Relaxed structures: CaF2

Shear strain was applied to CaF2 between [100] and [010]. The strain is the decrease of the right angle between them, in hundredths of a radian. Only the atoms relaxed in the strained cells.

CaF2 (Pmc21), +1.12% shear strain between [100] and [010], relaxed in PBE (VASP):
{"group": "P2_1", "cell": {"a": 3.539, "b": 5.982, "c": 4.167, "beta": 90.64}, "sites": [["Ca", "2a", 0.0027, 0.7019, 0.1438], ["F", "2a", 0.0031, 0.3516, 0.3687], ["F", "2a", 0.4996, 0.4795, 0.9137]]}

CaF2 (Pmc21), +2.25% shear strain between [100] and [010], relaxed in PBE (VASP):
{"group": "P2_1", "cell": {"a": 3.54, "b": 5.982, "c": 4.167, "beta": 91.29}, "sites": [["Ca", "2a", 0.0052, 0.7019, 0.144], ["F", "2a", 0.007, 0.3514, 0.3686], ["F", "2a", 0.4994, 0.4797, 0.9139]]}

CaF2 (Pmc21), +3.38% shear strain between [100] and [010], relaxed in PBE (VASP):
{"group": "P2_1", "cell": {"a": 3.54, "b": 5.982, "c": 4.167, "beta": 91.94}, "sites": [["Ca", "2a", 0.0078, 0.702, 0.1444], ["F", "2a", 0.0111, 0.3511, 0.3685], ["F", "2a", 0.4994, 0.48, 0.914]]}
